Relaxed structures: Pb3SSe2

In Pb3SSe2, every Pb atom was replaced by Ge, Cd or Sn. Each began in the structure of Pb3SSe2, and the atoms and the lattice relaxed within its symmetry.

Pb3SSe2 (C2/m), relaxed in PBEsol:
{"group": "C2/m", "cell": {"a": 22.173, "b": 4.268, "c": 7.39, "beta": 109.44}, "sites": [["Pb", "2a", 0, 0, 0], ["Pb", "2d", 0, 0.5, 0.5], ["Pb", "4i", 0.1624, 0, 0.8386], ["Pb", "4i", 0.1666, 0.5, 0.324], ["S", "4i", 0.0808, 0.5, 0.9149], ["Se", "4i", 0.084, 0, 0.4166], ["Se", "4i", 0.2467, 0.5, 0.7484]]}

Ge3SSe2 (C2/m), unstable to distortion according to a learned potential, relaxed in PBEsol:
{"group": "C2/m", "cell": {"a": 20.15, "b": 3.883, "c": 6.725, "beta": 109.48}, "sites": [["Ge", "2a", 0, 0, 0], ["Ge", "2d", 0, 0.5, 0.5], ["Ge", "4i", 0.1627, 0, 0.839], ["Ge", "4i", 0.1658, 0.5, 0.3224], ["S", "4i", 0.0812, 0.5, 0.9159], ["Se", "4i", 0.0833, 0, 0.4156], ["Se", "4i", 0.2477, 0.5, 0.7497]]}

Cd3SSe2 (C2/m), unstable to distortion according to a learned potential, relaxed in r2SCAN:
{"group": "C2/m", "cell": {"a": 20.635, "b": 3.969, "c": 6.871, "beta": 109.37}, "sites": [["Cd", "2a", 0, 0, 0], ["Cd", "2d", 0, 0.5, 0.5], ["Cd", "4i", 0.1624, 0, 0.4831], ["Cd", "4i", 0.1674, 0.5, 0.0124], ["S", "4i", 0.0857, 0.5, 0.2478], ["Se", "4i", 0.0798, 0, 0.7525], ["Se", "4i", 0.2447, 0.5, 0.7451]]}

Cd3SSe2 (C2/m), unstable to distortion according to a learned potential, relaxed in PBEsol:
{"group": "C2/m", "cell": {"a": 20.475, "b": 3.926, "c": 6.798, "beta": 109.32}, "sites": [["Cd", "2a", 0, 0, 0], ["Cd", "2d", 0, 0.5, 0.5], ["Cd", "4i", 0.1621, 0, 0.4816], ["Cd", "4i", 0.1676, 0.5, 0.0133], ["S", "4i", 0.0871, 0.5, 0.2457], ["Se", "4i", 0.0787, 0, 0.7516], ["Se", "4i", 0.2424, 0.5, 0.744]]}

Sn3SSe2 (C2/m), relaxed in PBEsol:
{"group": "C2/m", "cell": {"a": 21.611, "b": 4.159, "c": 7.196, "beta": 109.37}, "sites": [["S", "4i", 0.0805, 0.5, 0.9145], ["Se", "4i", 0.0838, 0, 0.4164], ["Se", "4i", 0.2466, 0.5, 0.7482], ["Sn", "2a", 0, 0, 0], ["Sn", "2d", 0, 0.5, 0.5], ["Sn", "4i", 0.1621, 0, 0.8382], ["Sn", "4i", 0.1665, 0.5, 0.3242]]}

Sn3SSe2 (C2/m), held on the lattice of Pb3SSe2, relaxed in r2SCAN:
{"group": "C2/m", "cell": {"a": 22.448, "b": 4.321, "c": 7.483, "beta": 109.45}, "sites": [["S", "4i", 0.0768, 0.5, 0.8973], ["Se", "4i", 0.0844, 0, 0.4212], ["Se", "4i", 0.2433, 0.5, 0.7323], ["Sn", "2a", 0, 0, 0], ["Sn", "2d", 0, 0.5, 0.5], ["Sn", "4i", 0.1538, 0, 0.8189], ["Sn", "4i", 0.1732, 0.5, 0.3423]]}

Sn3SSe2 (C2/m), held on the lattice of Pb3SSe2, relaxed in PBEsol:
{"group": "C2/m", "cell": {"a": 22.173, "b": 4.268, "c": 7.392, "beta": 109.46}, "sites": [["S", "4i", 0.0811, 0.5, 0.9145], ["Se", "4i", 0.0835, 0, 0.4164], ["Se", "4i", 0.2475, 0.5, 0.7484], ["Sn", "2a", 0, 0, 0], ["Sn", "2d", 0, 0.5, 0.5], ["Sn", "4i", 0.162, 0, 0.8371], ["Sn", "4i", 0.1668, 0.5, 0.3263]]}
